Relaxed structures: FeRhCo2

Films of FeRhCo2 with (100) faces were cut to different thicknesses. Each has the bulk's composition, and bare surfaces. The in-plane lattice was held at the bulk's, and all atoms relaxed.

The (100) surface of FeRhCo2 (I-4m2), 3.6 Å film, spin-polarized, relaxed in r2SCAN:
8
Lattice="7.2559 0 0 0 3.6576 0 0 0 14.7886" pbc="T T F"
Fe 3.577 1.829 6.423
Rh 5.502 0 6.488
Co 1.749 0 6.616
Co 0.056 1.829 6.597
Co 3.684 0 8.192
Co 5.377 1.829 8.172
Rh 1.874 1.829 8.3
Fe 7.205 0 8.366

The (100) surface of FeRhCo2 (I-4m2), 3.6 Å film, spin-polarized, relaxed in PBEsol:
8
Lattice="7.1803 0 0 0 3.5788 0 0 0 14.7886" pbc="T T F"
Rh 5.54 0 6.408
Fe 3.528 1.789 6.416
Co 1.632 0 6.671
Co 0.071 1.789 6.805
Co 3.661 0 7.983
Co 5.222 1.789 8.118
Fe 7.118 0 8.373
Rh 1.95 1.789 8.381

The (100) surface of FeRhCo2 (I-4m2), 5.4 Å film, spin-polarized, relaxed in r2SCAN:
12
Lattice="7.2559 0 0 0 3.6576 0 0 0 16.5772" pbc="T T F"
Rh 5.444 0 6.445
Co 0.015 1.829 6.456
Co 1.806 0 6.553
Fe 3.649 1.829 6.587
Co 3.67 0 8.289
Fe 7.15 0 8.289
Rh 1.757 1.829 8.289
Co 5.503 1.829 8.289
Co 1.806 0 10.024
Fe 3.649 1.829 9.99
Rh 5.444 0 10.132
Co 0.015 1.829 10.121

The (100) surface of FeRhCo2 (I-4m2), 5.4 Å film, spin-polarized, relaxed in PBEsol:
12
Lattice="7.1803 0 0 0 3.5788 0 0 0 16.5772" pbc="T T F"
Rh 5.408 0 6.438
Co 1.744 0 6.532
Co 0.024 1.789 6.569
Fe 3.597 1.789 6.561
Co 3.627 0 8.289
Fe 7.133 0 8.289
Rh 1.796 1.789 8.289
Co 5.386 1.789 8.289
Co 1.744 0 10.045
Co 0.024 1.789 10.008
Fe 3.597 1.789 10.016
Rh 5.408 0 10.139

The (100) surface of FeRhCo2 (I-4m2), 7.2 Å film, spin-polarized, relaxed in r2SCAN:
16
Lattice="7.2559 0 0 0 3.6576 0 0 0 18.3658" pbc="T T F"
Rh 5.458 0 6.436
Co 1.804 0 6.502
Co 0.002 1.829 6.478
Fe 3.658 1.829 6.527
Co 3.646 0 8.235
Fe 7.217 0 8.296
Rh 1.776 1.829 8.258
Co 5.463 1.829 8.261
Co 1.835 0 10.104
Rh 5.404 0 10.108
Co 0.018 1.829 10.13
Fe 3.589 1.829 10.07
Fe 0.03 0 11.838
Co 3.63 0 11.888
Rh 1.83 1.829 11.93
Co 5.432 1.829 11.864

The (100) surface of FeRhCo2 (I-4m2), 7.2 Å film, spin-polarized, relaxed in PBEsol:
16
Lattice="7.1803 0 0 0 3.5788 0 0 0 18.3658" pbc="T T F"
Rh 5.434 0 6.435
Co 1.689 0 6.542
Co 0.024 1.789 6.59
Fe 3.6 1.789 6.569
Co 3.603 0 8.217
Co 5.409 1.789 8.244
Fe 7.172 0 8.307
Rh 1.79 1.789 8.302
Co 1.819 0 10.122
Rh 5.38 0 10.064
Co 0.013 1.789 10.149
Fe 3.582 1.789 10.059
Fe 0.01 0 11.796
Co 3.614 0 11.775
Co 5.28 1.789 11.824
Rh 1.844 1.789 11.931
